Crystal record: CrFe3O6 (R3)

The starting structure is that of CrAl3O6 (R3), with Al replaced by Fe.

Method
VASP relaxed the atoms and the lattice in PBE+U, with PBE PAW potentials (O, Cr_pv, Fe_pv), a 520 eV cutoff, Gaussian smearing of 0.05 eV, U = 3.7 eV on Cr d, U = 5.3 eV on Fe d and 6×6×6 k-points along the computed cell's own vectors. r2SCAN was run once at that geometry, with no U, from the same starting spins. Its potential for Cr has the 3p shell in the core. The spins are collinear and spin–orbit coupling is left out, so no moment has an orbital part. An atom's moment is the part within a sphere round it, so the atoms' moments needn't add up to the cell's. In a test, such moments on V to Ni lay typically 0.2 to 0.4 μB from measured ordered moments. In a test, a search of spin orders like the one below ended with antiparallel spins for three in four known antiferromagnets, and with parallel ones for seven in eight ferromagnets.

Computing times, on virtual CPUs of a shared server
Method | k-points | Work | Runs | Total CPU time
PBE+U (VASP) | 6×6×6 | 1 cell of 10 atoms, relaxed | 6 | 25 min
r2SCAN (VASP) | 6×6×6 | 1 cell of 10 atoms, fixed geometry | 1 | 14 min
A total includes any relaxation, mostly from another method's geometry, and further runs for band edges, spin states, other properties or references, whose cells and meshes can differ.

The PBE+U formation energy is against the pure elements, each relaxed by the same method but with no U on Cr or Fe. It includes the fitted corrections of Wang et al. (2021) that the Materials Project uses: −0.687 eV for each O, −1.999 eV for each Cr and −2.256 eV for each Fe. In a test on known compounds, such values lay typically 0.05 eV per atom from measured enthalpies, and over 0.18 in one case of ten. It doesn't show whether the crystal is stable against other compounds.

Structure
The crystal is trigonal (R3). Its 10-atom cell in POSCAR format:
CrFe3O6
1.0
2.5482 1.4712 4.62
-2.5482 1.4712 4.62
0 -2.9424 4.62
O Cr Fe
6 1 3
Direct
0.2533 0.9485 0.5556
0.9485 0.5556 0.2533
0.5556 0.2533 0.9485
0.0581 0.4477 0.7478
0.4477 0.7478 0.0581
0.7478 0.0581 0.4477
0.3491 0.3491 0.3491
0.1448 0.1448 0.1448
0.6498 0.6498 0.6498
0.8559 0.8559 0.8559

Spin moments in μB, in the same order of atoms:
PBE+U: 0.08 0.08 0.08 0.10 0.10 0.10 −2.83 4.23 −4.24 4.26
r2SCAN: 0.08 0.08 0.08 0.12 0.12 0.12 −2.70 4.00 −3.99 4.04

Results
Property | Method and value
Net spin moment of the 10-atom cell | PBE+U gives 2.00 μB, r2SCAN gives 2.00 μB
Formation energy | PBE+U gives −1.872 eV/atom
Volume | PBE+U gives 10.39 Å³ per atom

In PBE+U the state given has antiparallel spins that don't cancel, and a gap at the computed k-points. Its spins started with sizes of 4 μB on Cr and 5 μB on Fe. The crystal was first relaxed from a start with parallel spins, and two other patterns of signs were then tried at that geometry. The lower lay 143 meV per atom of Cr or Fe below the first state, so it was relaxed in its turn and is the one given. The first had parallel spins, with a net moment of 18.00 μB for this cell. An order that wasn't tried may lie lower. The relaxation kept the symmetry of the atoms and their starting spins. Any distortions of under 0.02 Å were then averaged out.